Computed properties of Fe2Co3Ni (Cm)

The starting structure is that of Fe (Im-3m), with 1/2 of the Fe replaced by Co and 1/6 of the Fe replaced by Ni in one ordered arrangement.

How was it computed?
Structure relaxed by PBE in the program VASP. Relaxed separately: the machine-learned potential SevenNet-0.

Computing times, on virtual CPUs of a shared server
Method | k-points | One run
PBE (VASP) | 10×10×9 | 3.1 min on 6 CPUs
SevenNet-0 | n/a | under 1 s on 1 CPU
One run is the wall time to compute the 6-atom cell from scratch, at fixed geometry with those k-points, plus any analysis of its bands, orbitals and charges, which differs between methods.

The density of states is a broadened average over interpolated bands, and can be 20% or more from the value at the Fermi level itself. The spins were started parallel, and another order may lie lower.

Where are the atoms?
data_Fe2Co3Ni
_symmetry_space_group_name_H-M 'Cm'
_symmetry_Int_Tables_number 8
_cell_length_a 8.419
_cell_length_b 4.006
_cell_length_c 4.915
_cell_angle_alpha 90
_cell_angle_beta 125.27
_cell_angle_gamma 90
loop_
_atom_site_label
_atom_site_fract_x
_atom_site_fract_y
_atom_site_fract_z
Fe1 0.6624 0 0.5026
Fe2 0.6708 0 0.0127
Co1 0.9948 0 0.9774
Co2 0.334 0 0.0076
Co3 0.0055 0 0.4907
Ni1 0.3325 0 0.5089

What is known of its stability?
At 0 K, SevenNet-0 finds it unstable, with imaginary vibration at the zone centre (down to 40i cm⁻¹).

What does the calculation predict?
Method | Formation energy (eV/atom) | Spin moment per atom (μB) | Volume per atom (Å³) | Density of states at E_F (states/eV per atom)
PBE | 0.019 | 1.83 | 11.28 | 0.97
SevenNet-0 | −0.014 | n/a | 10.90 | n/a

It has no band gap in PBE, and the states at the Fermi level are mainly Co d and Ni d.